Crystal record: Pb2NbSnS6 (P4/mmm)

Pb2NbSnS6 was modelled from Pb2TiSnO6 (P4/mmm; itself made from BaTiO3 by substitution) by replacing Ti by Nb, then replacing O by S.

How was it computed?
The geometry is from PBE (VASP, 520 eV cutoff) under symmetry constraints. Values from the machine-learned potential MACE-MPA-0 follow a separate relaxation.

Computing times, on virtual CPUs of a shared server
Method | k-points | One run
PBE (VASP) | 7×7×3 | 3.7 min on 1 CPU
MS2 (VASP) | 7×7×3 | 6.7 min on 1 CPU
MACE-MPA-0 | n/a | under 1 s on 1 CPU
One run is the wall time to compute the 10-atom cell from scratch, at fixed geometry with those k-points, plus any analysis of its bands, orbitals and charges, which differs between methods.

A machine-learned potential finds that this structure, once disturbed, distorts and gains at least 218 meV per atom. The density of states is a broadened average over interpolated bands, and can be 20% or more from the value at the Fermi level itself. The formation energy's elemental references include the S8 molecule.

Where are the atoms?
The crystal is tetragonal (P4/mmm). Its primitive cell in POSCAR format:
Pb2NbSnS6
1.0
4.9089 0 0
0 4.9089 0
0 0 10.2166
S Nb Sn Pb
6 1 1 2
Direct
0 0 0.2407
0.5 0 0
0 0.5 0
0 0 0.7593
0.5 0 0.5
0 0.5 0.5
0 0 0
0 0 0.5
0.5 0.5 0.2919
0.5 0.5 0.7081

What does the calculation predict?
Formation energy (eV/atom): PBE gives −0.332, MACE-MPA-0 gives −0.321
Volume per atom (Å³): PBE gives 24.62, MACE-MPA-0 gives 24.21
Density of states at E_F (states/eV per atom): PBE gives 0.20

It has no band gap in PBE, and the states at the Fermi level are mainly S p and Nb d.

What is known of its stability?
At 0 K, MACE-MPA-0 finds it unstable, with imaginary vibration at the zone centre (down to 160i cm⁻¹).